Relaxed structures: Sc2In2Al3N7

Biaxial strain was applied to Sc2In2Al3N7 in the (001) plane. Positive strain is tensile. Indices refer to the conventional cell of the ordered crystal (Cm). The atoms and the rest of the lattice relaxed, so that the only stress is the imposed one.

Sc2In2Al3N7 (Cm), -0.75% biaxial strain in the (001) plane, relaxed in PBEsol (VASP):
{"group": "Cm", "cell": {"a": 9.597, "b": 4.397, "c": 6.964, "beta": 99.14}, "sites": [["Al", "2a", 0.1417, 0, 0.4305], ["Al", "2a", 0.2848, 0, 0.8615], ["Al", "2a", 0.4296, 0, 0.2824], ["In", "2a", 0.005, 0, 0.0023], ["In", "2a", 0.3533, 0.5, 0.5717], ["N", "2a", 0.0921, 0, 0.7077], ["N", "2a", 0.1259, 0.5, 0.4147], ["N", "2a", 0.2304, 0, 0.1543], ["N", "2a", 0.2796, 0.5, 0.8616], ["N", "2a", 0.3449, 0, 0.5625], ["N", "2a", 0.4409, 0.5, 0.2962], ["N", "2a", 0.4854, 0, 0.9987], ["Sc", "2a", 0.0674, 0.5, 0.7074], ["Sc", "2a", 0.2191, 0.5, 0.1486]]}

Sc2In2Al3N7 (Cm), -1.5% biaxial strain in the (001) plane, relaxed in PBEsol (VASP) (doubtful: the cells may differ in a second way, such as a distortion that only some of them made, so their differences needn't come from the stated change):
{"group": "Cm", "cell": {"a": 9.533, "b": 4.363, "c": 7.38, "beta": 102.68}, "sites": [["Al", "2a", 0.1351, 0, 0.4501], ["Al", "2a", 0.2821, 0, 0.88], ["Al", "2a", 0.4215, 0, 0.3082], ["In", "2a", 0.0019, 0, 0.0253], ["In", "2a", 0.352, 0.5, 0.5837], ["N", "2a", 0.0966, 0, 0.6978], ["N", "2a", 0.127, 0.5, 0.4062], ["N", "2a", 0.2389, 0, 0.1255], ["N", "2a", 0.2838, 0.5, 0.8609], ["N", "2a", 0.3454, 0, 0.5329], ["N", "2a", 0.4393, 0.5, 0.299], ["N", "2a", 0.4923, 0, 0.9676], ["Sc", "2a", 0.069, 0.5, 0.7134], ["Sc", "2a", 0.2151, 0.5, 0.1494]]}

Sc2In2Al3N7 (Cm), -2.25% biaxial strain in the (001) plane, relaxed in PBEsol (VASP) (doubtful):
{"group": "Cm", "cell": {"a": 9.452, "b": 4.33, "c": 7.038, "beta": 99.12}, "sites": [["Al", "2a", 0.1415, 0, 0.4292], ["Al", "2a", 0.2848, 0, 0.8595], ["Al", "2a", 0.4298, 0, 0.2829], ["In", "2a", 0.0055, 0, 0.0028], ["In", "2a", 0.3538, 0.5, 0.5713], ["N", "2a", 0.0915, 0, 0.7072], ["N", "2a", 0.1263, 0.5, 0.4151], ["N", "2a", 0.2303, 0, 0.1576], ["N", "2a", 0.2797, 0.5, 0.8624], ["N", "2a", 0.3445, 0, 0.5628], ["N", "2a", 0.4405, 0.5, 0.2959], ["N", "2a", 0.4856, 0, 0.9977], ["Sc", "2a", 0.0674, 0.5, 0.7072], ["Sc", "2a", 0.2187, 0.5, 0.1484]]}

Sc2In2Al3N7 (Cm), -2.25% biaxial strain in the (001) plane, other dimensions held, relaxed in PBEsol (VASP):
{"group": "Cm", "cell": {"a": 9.452, "b": 4.33, "c": 6.925, "beta": 98.89}, "sites": [["Al", "2a", 0.1417, 0, 0.4292], ["Al", "2a", 0.2846, 0, 0.8621], ["Al", "2a", 0.4294, 0, 0.2843], ["In", "2a", 0.0053, 0, 0.0024], ["In", "2a", 0.3534, 0.5, 0.572], ["N", "2a", 0.0923, 0, 0.707], ["N", "2a", 0.1262, 0.5, 0.4149], ["N", "2a", 0.2305, 0, 0.155], ["N", "2a", 0.2795, 0.5, 0.8619], ["N", "2a", 0.3452, 0, 0.5608], ["N", "2a", 0.4407, 0.5, 0.2959], ["N", "2a", 0.4856, 0, 0.9983], ["Sc", "2a", 0.0669, 0.5, 0.7078], ["Sc", "2a", 0.2186, 0.5, 0.1485]]}
